Tetragonal Ti2MoCo from first principles

The starting structure is that of TiCo (Pm-3m), with half of the Co replaced by Mo in one ordered arrangement.

How was it computed?
Structure relaxed by PBEsol in the program VASP. Relaxed separately: the machine-learned potential MACE-MPA-0.

Computing times, on virtual CPUs of a shared server
Method | k-points | One run
PBEsol (VASP) | 12×12×6 | not given
r2SCAN (GPAW) | 12×12×6 | 9.2 min on 8 CPUs
MACE-MPA-0 | n/a | under 1 s on 1 CPU
One run is the wall time to compute the 4-atom cell from scratch, at fixed geometry with those k-points, plus any analysis of its bands, orbitals and charges, which differs between methods.

The density of states is a broadened average over interpolated bands, and can be 20% or more from the value at the Fermi level itself. The Fermi velocity is from interpolated bands, which at times puts it 10 to 20% too low. The spins were started parallel, and another order may lie lower.

Where are the atoms?
{"space_group": "P4/mmm (No. 123)", "abc_angstrom": [3.04, 3.04, 6.054], "angles": [90, 90, 90], "sites": [["Ti", "2g", 0, 0, 0.2407], ["Co", "1c", 0.5, 0.5, 0], ["Mo", "1d", 0.5, 0.5, 0.5]]}

What does the calculation predict?
Property | PBEsol | MACE-MPA-0
Formation energy (eV/atom) | −0.262 | −0.262
Spin moment per atom (μB) | 0.04 | n/a
Volume per atom (Å³) | 13.98 | 14.47
Bulk modulus (GPa) | n/a | 160
Density of states at E_F (states/eV per atom) | 0.98 | n/a
Highest phonon at Γ (cm⁻¹) | 304 | 279
Mean Fermi velocity (10⁵ m/s) | 2.8 | n/a

It has no band gap in PBEsol, and the states at the Fermi level are mainly Co d, Ti d and Mo d. With 15×15×8 k-points in place of 12×12×6, PBEsol gives a spin moment per atom of 0.07 μB. The force field EAM disagrees on the volume per atom, giving 15.57 Å³.

What is known of its stability?
At 0 K, PBEsol finds no imaginary vibration at the zone centre.